Relaxed structures: RuIr3

In RuIr3, one Ir atom in 18 was replaced by Co, Ni or Pd. All runs used one cell of 24 atoms, in which the atoms and the lattice relaxed.

RuIr3 (P63/mmc), relaxed in PBEsol:
{"group": "P6_3/mmc", "cell": {"a": 5.429, "c": 4.353}, "sites": [["Ir", "6h", 0.1672, 0.3343, 0.75], ["Ru", "2c", "1/3", "2/3", 0.25]]}

RuIr3 (P63/mmc), relaxed in HSE06:
{"group": "P6_3/mmc", "cell": {"a": 5.422, "c": 4.334}, "sites": [["Ir", "6h", 0.1671, 0.3343, 0.25], ["Ru", "2d", "1/3", "2/3", 0.75]]}

Co substituting for Ir in RuIr3 (P63/mmc), 1 in 18, spin-polarized, relaxed in PBEsol:
24
Lattice="-2.7072 -4.691 4.3335 5.4139 0 4.3332 -2.7072 4.691 4.3335" pbc="T T T"
Ir -1.355 0.786 3.249
Ir -0.006 -1.567 3.256
Ir 1.367 0.804 3.25
Ir -2.707 -3.123 5.417
Ru 0 -3.109 5.427
Ir -1.343 -0.795 5.432
Ir 1.341 -0.795 5.429
Ir 4.048 -0.78 5.414
Ru -2.707 1.554 5.417
Ir 0 1.567 5.416
Ru 2.707 1.582 5.406
Ir -1.341 3.911 5.419
Ir 1.34 -3.887 7.583
Ru -2.69 -1.565 7.584
Co 0 -1.568 7.583
Ru 2.69 -1.565 7.583
Ir -4.059 0.786 7.584
Ir -1.348 0.771 7.585
Ir 1.348 0.771 7.582
Ru 0 3.125 7.583
Ir 2.712 3.124 7.577
Ir -1.342 -0.795 9.738
Ir 1.343 -0.795 9.735
Ir 0 1.567 9.75

Co substituting for Ir in RuIr3 (P63/mmc), 1 in 18, spin-polarized, relaxed in HSE06 (doubtful):
24
Lattice="-2.7085 -4.6997 4.3233 5.4181 0 4.3239 -2.7085 4.6997 4.3233" pbc="T T T"
Ir -0.022 -1.566 3.248
Ir -1.353 0.787 3.239
Ir 1.365 0.798 3.237
Ir -2.708 -3.128 5.404
Ru 0.006 -3.119 5.402
Ir -1.354 -0.794 5.408
Ir 1.348 -0.793 5.399
Ir 4.047 -0.777 5.395
Ru -2.708 1.548 5.404
Ir 0.002 1.569 5.4
Ru 2.704 1.581 5.407
Ir -1.337 3.922 5.414
Ir 1.344 -3.901 7.572
Ru -2.701 -1.573 7.573
Co 0.001 -1.563 7.566
Ru 2.703 -1.573 7.559
Ir -4.064 0.787 7.569
Ir -1.348 0.779 7.565
Ir 1.349 0.779 7.567
Ru 0.001 3.122 7.566
Ir 2.732 3.134 7.561
Ir -1.347 -0.793 9.733
Ir 1.355 -0.794 9.724
Ir -0.001 1.569 9.732

Ni substituting for Ir in RuIr3 (P63/mmc), 1 in 18, relaxed in PBEsol:
24
Lattice="-2.7064 -4.6899 4.337 5.4128 0 4.337 -2.7064 4.6899 4.337" pbc="T T T"
Ir -0.005 -1.567 3.261
Ir -1.353 0.787 3.251
Ir 1.363 0.8 3.251
Ir -2.706 -3.122 5.421
Ru 0.001 -3.109 5.424
Ir -1.345 -0.795 5.428
Ir 1.343 -0.793 5.424
Ir 4.048 -0.78 5.42
Ru -2.706 1.554 5.421
Ir 0.001 1.566 5.421
Ru 2.705 1.581 5.419
Ir -1.341 3.91 5.423
Ir 1.344 -3.89 7.591
Ru -2.693 -1.566 7.59
Ni 0 -1.568 7.59
Ru 2.693 -1.566 7.589
Ir -4.06 0.787 7.592
Ir -1.349 0.775 7.59
Ir 1.349 0.775 7.589
Ru 0 3.123 7.59
Ir 2.712 3.123 7.581
Ir -1.343 -0.793 9.755
Ir 1.345 -0.795 9.752
Ir -0.001 1.566 9.759

Ni substituting for Ir in RuIr3 (P63/mmc), 1 in 18, relaxed in r2SCAN:
24
Lattice="-2.7173 -4.7094 4.3505 5.4348 0 4.3506 -2.7173 4.7094 4.3505" pbc="T T T"
Ir -0.006 -1.573 3.271
Ir -1.357 0.791 3.261
Ir 1.368 0.805 3.261
Ir -2.717 -3.136 5.438
Ru 0.001 -3.12 5.44
Ir -1.349 -0.798 5.444
Ir 1.347 -0.798 5.44
Ir 4.062 -0.783 5.436
Ru -2.717 1.558 5.438
Ir 0.001 1.572 5.438
Ru 2.717 1.589 5.436
Ir -1.345 3.927 5.44
Ir 1.349 -3.905 7.615
Ru -2.702 -1.573 7.614
Ni 0 -1.575 7.613
Ru 2.702 -1.573 7.613
Ir -4.077 0.791 7.616
Ir -1.354 0.778 7.614
Ir 1.354 0.778 7.613
Ru 0 3.135 7.613
Ir 2.724 3.137 7.606
Ir -1.347 -0.798 9.787
Ir 1.349 -0.798 9.783
Ir -0.001 1.572 9.789

Ni substituting for Ir in RuIr3 (P63/mmc), 1 in 18, relaxed in HSE06:
24
Lattice="-2.7013 -4.6857 4.3194 5.4041 0 4.3203 -2.7013 4.6857 4.3194" pbc="T T T"
Ir -0.007 -1.565 3.249
Ir -1.346 0.79 3.236
Ir 1.357 0.796 3.236
Ir -2.701 -3.121 5.399
Ru 0.001 -3.1 5.401
Ir -1.341 -0.791 5.398
Ir 1.339 -0.794 5.394
Ir 4.034 -0.776 5.399
Ru -2.701 1.544 5.399
Ir 0.001 1.567 5.398
Ru 2.702 1.586 5.399
Ir -1.331 3.91 5.401
Ir 1.346 -3.89 7.563
Ru -2.683 -1.565 7.56
Ni 0.001 -1.586 7.559
Ru 2.684 -1.565 7.559
Ir -4.056 0.79 7.563
Ir -1.345 0.776 7.561
Ir 1.347 0.776 7.558
Ru 0.001 3.117 7.559
Ir 2.71 3.121 7.551
Ir -1.338 -0.794 9.725
Ir 1.342 -0.791 9.721
Ir 0.001 1.567 9.721

Pd substituting for Ir in RuIr3 (P63/mmc), 1 in 18, relaxed in PBEsol:
24
Lattice="-2.7138 -4.7027 4.3576 5.4288 0 4.3583 -2.7138 4.7027 4.3576" pbc="T T T"
Ir -0.003 -1.572 3.275
Ir -1.356 0.79 3.265
Ir 1.351 0.775 3.261
Ir -2.714 -3.123 5.447
Ru 0.005 -3.138 5.426
Ir -1.366 -0.786 5.426
Ir 1.364 -0.782 5.425
Ir 4.068 -0.788 5.448
Ru -2.714 1.567 5.447
Ir 0.008 1.567 5.446
Ir -1.352 3.915 5.447
Ru 2.711 1.565 5.469
Ir 1.364 -3.928 7.634
Ru -2.725 -1.57 7.63
Pd 0.001 -1.573 7.626
Ru 2.726 -1.57 7.622
Ir -4.071 0.79 7.629
Ir -1.366 0.799 7.622
Ir 1.367 0.799 7.631
Ru 0.001 3.132 7.626
Ir 2.718 3.13 7.619
Ir -1.363 -0.782 9.827
Ir 1.368 -0.786 9.826
Ir -0.007 1.567 9.806

Pd substituting for Ir in RuIr3 (P63/mmc), 1 in 18, relaxed in r2SCAN:
24
Lattice="-2.7251 -4.7229 4.3719 5.4516 0 4.3728 -2.7251 4.7229 4.3719" pbc="T T T"
Ir -0.003 -1.579 3.287
Ir -1.361 0.794 3.275
Ir 1.355 0.777 3.27
Ru 0.006 -3.152 5.442
Ir -1.373 -0.789 5.441
Ir 1.37 -0.784 5.44
Ir -2.725 -3.135 5.465
Ir 4.085 -0.791 5.465
Ru -2.725 1.574 5.465
Ir 0.01 1.572 5.464
Ru 2.721 1.571 5.489
Ir -1.358 3.932 5.465
Ru 2.739 -1.577 7.647
Ir -1.372 0.805 7.646
Ir 2.73 3.144 7.644
Ir 1.372 -3.946 7.66
Ru -2.737 -1.577 7.656
Pd 0.001 -1.581 7.651
Ir -4.089 0.794 7.655
Ir 1.374 0.805 7.657
Ru 0.001 3.145 7.651
Ir -0.008 1.572 9.839
Ir -1.369 -0.784 9.862
Ir 1.375 -0.789 9.861

Pd substituting for Ir in RuIr3 (P63/mmc), 1 in 18, relaxed in HSE06:
24
Lattice="-2.7095 -4.6973 4.3415 5.4219 0 4.3433 -2.7095 4.6973 4.3415" pbc="T T T"
Ir 1.343 0.768 3.245
Ir -0.003 -1.57 3.269
Ir -1.352 0.791 3.252
Ir -2.709 -3.114 5.427
Ru 0.011 -3.135 5.4
Ir -1.368 -0.786 5.399
Ir 1.363 -0.777 5.399
Ir 4.064 -0.788 5.429
Ru -2.709 1.566 5.427
Ir 0.016 1.562 5.426
Ir -1.351 3.91 5.427
Ru 2.702 1.562 5.456
Ir 1.37 -3.929 7.61
Ru -2.725 -1.571 7.603
Pd 0.002 -1.575 7.599
Ru 2.728 -1.571 7.594
Ir -4.067 0.791 7.602
Ir -1.366 0.804 7.592
Ir 1.369 0.804 7.606
Ru 0.002 3.129 7.599
Ir 2.716 3.128 7.587
Ir -1.36 -0.777 9.799
Ir 1.371 -0.786 9.798
Ir -0.013 1.562 9.771
